Relaxed structures: RuCoSi4

In RuCoSi4, every Ru atom was replaced by Mo or Ir. Each began in the structure of RuCoSi4, and the atoms and the lattice relaxed within its symmetry.

MoCoSi4 (R-3m), unstable to distortion according to a learned potential, relaxed in r2SCAN (VASP):
{"group": "R-3m", "cell": {"a": 3.635, "c": 44.249}, "sites": [["Co", "6c", 0, 0, 0.1301], ["Mo", "6c", 0, 0, 0.3795], ["Si", "6c", 0, 0, 0.0798], ["Si", "6c", 0, 0, 0.1824], ["Si", "6c", 0, 0, 0.3201], ["Si", "6c", 0, 0, 0.444]]}

MoCoSi4 (R-3m), unstable to distortion according to a learned potential, relaxed in PBEsol (VASP):
{"group": "R-3m", "cell": {"a": 3.629, "c": 44.118}, "sites": [["Co", "6c", 0, 0, 0.1299], ["Mo", "6c", 0, 0, 0.3794], ["Si", "6c", 0, 0, 0.0792], ["Si", "6c", 0, 0, 0.1826], ["Si", "6c", 0, 0, 0.3198], ["Si", "6c", 0, 0, 0.4436]]}

IrCoSi4 (R-3m), relaxed in r2SCAN (VASP):
{"group": "R-3m", "cell": {"a": 3.844, "c": 38.991}, "sites": [["Co", "6c", 0, 0, 0.128], ["Ir", "6c", 0, 0, 0.3779], ["Si", "6c", 0, 0, 0.0705], ["Si", "6c", 0, 0, 0.187], ["Si", "6c", 0, 0, 0.3145], ["Si", "6c", 0, 0, 0.4424]]}

IrCoSi4 (R-3m), relaxed in PBEsol (VASP):
{"group": "R-3m", "cell": {"a": 3.847, "c": 38.915}, "sites": [["Co", "6c", 0, 0, 0.128], ["Ir", "6c", 0, 0, 0.378], ["Si", "6c", 0, 0, 0.0702], ["Si", "6c", 0, 0, 0.187], ["Si", "6c", 0, 0, 0.3142], ["Si", "6c", 0, 0, 0.4425]]}
